Crystal record: Hf2SnN (R-3m)

Hf2SnN was built from Ti2GeN (R-3m) by replacing Ge by Sn, then replacing Ti by Hf.

Method
r2SCAN: meta-GGA DFT (our DFT code), gave the structure
HSE06: hybrid DFT (our DFT code), relaxed for itself
PBEsol: plane-wave DFT (our DFT code), relaxed for itself

Computing times, on virtual CPUs of a shared AMD EPYC server
Method | k-points | One run
r2SCAN (our DFT code) | 14×14×14 | 92 s on 1 CPU
r2SCAN (VASP) | 14×14×14 | not given
PBEsol (our DFT code) | 14×14×14 | 61 s on 1 CPU
rSCAN (VASP) | 14×14×14 | not given
mBEEF (VASP) | 14×14×14 | not given
HISS (our DFT code) | 11×11×11 | 40 s on 8 CPUs
HSE06 (our DFT code) | 11×11×11 | 41 s on 8 CPUs
RPA@r2SCAN (VASP) | n/a | not given
One run is the wall time to compute the 4-atom cell from scratch, at fixed geometry with those k-points, plus any analysis of its bands, orbitals and charges, which differs between methods. The RPA's time for a cell covers about twenty starts of its program, on the primitive cell and several k-meshes, which count as one run.

HSE06 tends to make a metal's bands too wide and its moments too large, so a GGA is often nearer to measurement. The density of states is a broadened average over interpolated bands, and can be 20% or more from the value at the Fermi level itself.

Structure
data_Hf2SnN
_symmetry_space_group_name_H-M 'R-3m'
_symmetry_Int_Tables_number 166
_cell_length_a 3.253
_cell_length_b 3.253
_cell_length_c 21.995
_cell_angle_alpha 90
_cell_angle_beta 90
_cell_angle_gamma 120
loop_
_atom_site_label
_atom_site_fract_x
_atom_site_fract_y
_atom_site_fract_z
N1 0 0 0.5
Hf1 0 0 0.2226
Sn1 0 0 0

Properties
Property | r2SCAN | HSE06 | PBEsol
Formation energy (eV/atom) | −1.023 | −0.981 | −1.093
Volume per atom (Å³) | 16.80 | 16.81 | 16.47
Bulk modulus (GPa) | n/a | 155 | 155
Density of states at E_F (states/eV per atom) | 0.49 | 0.43 | 0.48
Shear modulus (GPa) | n/a | n/a | 48
Debye temperature from elasticity (K) | n/a | n/a | 259

It has no band gap in r2SCAN, and the states at the Fermi level are mainly Hf d. It has none in HISS or HSE06 either. The machine-learned potential PET-MAD-S 1.6 disagrees on the shear modulus, giving 65 GPa.

Stability
At 0 K, r2SCAN finds no imaginary vibration at the zone centre. The RPA's numerical error is about 5 meV per atom in a crystal with a clear gap and 15 in one without, or at times three times that, so it doesn't resolve smaller differences. In RPA@r2SCAN (VASP), at the r2SCAN geometry, this crystal's formation energy from the elements is −0.971 eV/atom.